Pd2NiCu2 (P4/mmm)

The starting structure is that of Pd2Cu3 (P4/mmm), with the Cu on one of its sites replaced by Ni.

Method
VASP relaxed the atoms and the lattice in PBE, with PBE PAW potentials (Ni_pv, Cu, Pd), a 520 eV cutoff, Gaussian smearing of 0.1 eV and 9×9×2 k-points along the computed cell's own vectors. The spins are collinear and spin–orbit coupling is left out, so no moment has an orbital part. An atom's moment is the part within a sphere round it, so the atoms' moments needn't add up to the cell's. In a test, such moments on V to Ni lay typically 0.2 to 0.4 μB from measured ordered moments. In a test, a search of spin orders like the one below ended with antiparallel spins for three in four known antiferromagnets, and with parallel ones for seven in eight ferromagnets.

Computing times, on virtual CPUs of a shared server
Method | k-points | Work | Runs | Total CPU time
PBE (VASP) | 9×9×2 | 1 cell of 10 atoms, relaxed | 7 | 3.3 h
A total includes any relaxation, mostly from another method's geometry, and further runs for band edges, spin states, other properties or references, whose cells and meshes can differ.

A machine-learned potential finds that the relaxed structure, once disturbed, distorts and gains about 8 meV per atom or more. The PBE formation energy is against the pure elements, each relaxed by the same method, and has no fitted corrections. In a test on known compounds, such values lay typically 0.05 eV per atom from measured enthalpies, and over 0.18 in one case of ten. It doesn't show whether the crystal is stable against other compounds.

Structure
The crystal is tetragonal, P4/mmm (No. 123), with a = 3.027 Å, c = 14.357 Å. These and the sites are of the conventional cell, and the computed one has 10 atoms.

Element | Site | Position | Spin moment in PBE (μB)
Ni | 2h | 1/2, 1/2, 0.0877 | 0.64
Cu | 2h | 1/2, 1/2, 0.2928 | 0.03
Cu | 1d | 1/2, 1/2, 1/2 | 0.01
Cu | 1a | 0, 0, 0 | 0.04
Pd | 2g | 0, 0, 0.1885 | 0.13
Pd | 2g | 0, 0, 0.3962 | 0.02

Results
Property | Method and value
Net spin moment of the 10-atom cell | PBE gives 1.66 μB
Formation energy | PBE gives −0.036 eV/atom
Volume | PBE gives 13.16 Å³ per atom

In PBE the state given has parallel spins, and no gap or one of under 0.1 eV. Its spins started with sizes of 1.5 μB on Ni. The crystal was first relaxed from a start with parallel spins, and two other patterns of signs were then tried at that geometry. The first state is the one given. The nearest other had antiparallel spins that cancel, and lay 4 meV per atom of Ni above it. So small a difference leaves the true order open. The relaxation kept the symmetry of the atoms and their starting spins. Any distortions of under 0.02 Å were then averaged out.